Orthorhombic GaBiTe from first principles

This crystal was modelled from InBiTe (Pnma) by replacing In by Ga.

How was it computed?
PBEsol: plane-wave DFT (VASP), gave the structure
HSE06: hybrid DFT (VASP), at the PBEsol geometry
PET-OMat-S: machine-learned potential, relaxed for itself

Computing times, on virtual CPUs of a shared Intel Xeon server
Method | k-points | One run
PBEsol (VASP) | 2×6×5 | not given
r2SCAN (GPAW) | 2×6×5 | 6.8 min on 6 CPUs
TASK (GPAW) | 2×6×5 | 4 min on 4 CPUs
M06-2X (VASP) | 1×3×3 | not given
HSE06 (VASP) | 1×3×3 | not given
PET-OMat-S | n/a | under 1 s on 1 CPU
One run is the wall time to compute the 12-atom cell from scratch, at fixed geometry with those k-points, plus any analysis of its bands, orbitals and charges, which differs between methods.

Spin-orbit coupling is left out of the properties listed below, though the crystal holds Bi and Te.

Where are the atoms?
The crystal is orthorhombic (Pnma). Its primitive cell in extended XYZ format, in Å:
12
Lattice="16.5794 0 0 0 4.2649 0 0 0 5.113" pbc="T T T"
Ga 2.837 1.066 4.455
Ga 13.742 3.199 0.658
Ga 5.452 3.199 1.898
Ga 11.127 1.066 3.215
Te 5.365 1.066 0.212
Te 11.215 3.199 4.901
Te 2.925 3.199 2.769
Te 13.654 1.066 2.344
Bi 0.586 1.066 0.903
Bi 15.994 3.199 4.21
Bi 7.704 3.199 3.46
Bi 8.875 1.066 1.653

What does the calculation predict?
Property | Method and value
Band gap (eV) | PBEsol gives 0.34, HSE06 gives 0.83
Formation energy (eV/atom) | PBEsol gives −0.179, PET-OMat-S gives −0.198
Volume per atom (Å³) | PBEsol gives 30.13, PET-OMat-S gives 33.39
Bulk modulus (GPa) | PET-OMat-S gives 18
Harmonic-mean electron mass (m_e) | PBEsol gives 0.146

In PBEsol the gap is nearly direct; the valence edge is mainly Bi p and Te p. M06-2X typically makes a semiconductor's gap 2.3 eV too wide. The hybrid M06-2X in the program VASP disagrees on the band gap, giving 3.06 eV.

What is known of its stability?
At 0 K, PET-OMat-S finds no imaginary vibration in a supercell of 48 atoms.